Crystal record: Cd4Zn3HgSe8 (Cm)

Cd4Zn3HgSe8 was derived from CdHgTe2 (Pmn21; itself made from CdTe by substitution) by replacing Te by Se, then replacing 75% of the Hg by Zn in an ordered pattern.

Method
Structure relaxed by PBE in a DFT program. Also run on that structure: the hybrid HSE06. Relaxed separately: the machine-learned potential PET-MAD-S 1.6.

Computing times, on virtual CPUs of a shared Intel Xeon (Granite Rapids) server
Method | k-points | One run
PBE | 3×3×3 | 3.9 min on 1 CPU
r2SCAN | 3×3×3 | 4 min on 2 CPUs
HSE06 | 2×2×2 | 6.8 min on 2 CPUs
PET-MAD-S 1.6 | n/a | under 1 s on 1 CPU
One run is the wall time to compute the 16-atom cell from scratch, at fixed geometry with those k-points, plus any analysis of its bands, orbitals and charges, which differs between methods.

Spin-orbit coupling is left out of the properties listed below, though the crystal holds Hg.

Structure
Monoclinic, Cm (No. 8), with a = 12.040 Å, b = 8.510 Å, c = 8.544 Å, β = 90.0°
Cd 4b (0.2499, 0.251, 0.630), 2a (0.5010, 0, 0.365), 2a (0.9992, 0, 0.364)
Se 2a (0.6141, 0, 0.638), 2a (0.1204, 0, 0.623), 4b (0.3761, 0.235, 0.889), 2a (0.6353, 0, 0.112), 2a (0.1415, 0, 0.126), 4b (0.3667, 0.251, 0.362)
Zn 2a (0.5019, 0, 0.885), 4b (0.2514, 0.251, 0.121)
Hg 2a (0.9984, 0, 0.885)

Properties
Band gap (eV): PBE gives 0.43, HSE06 gives 1.39
Formation energy (eV/atom): PBE gives −0.593, PET-MAD-S 1.6 gives −0.730
Volume per atom (Å³): PBE gives 27.36, PET-MAD-S 1.6 gives 26.48
Bulk modulus (GPa): PET-MAD-S 1.6 gives 52
Harmonic-mean electron mass (m_e): PBE gives 0.046

In PBE the gap is direct in this ordered cell; the valence edge is mainly Se p; the conduction edge is mainly Cd s, Se s and Zn s.

Stability
At 0 K, PET-MAD-S 1.6 finds no imaginary vibration at the zone centre. Its PBE energy of mixing from CdHgSe2 and CdZnSe2 in the Pmn21 structure is +4 meV/atom.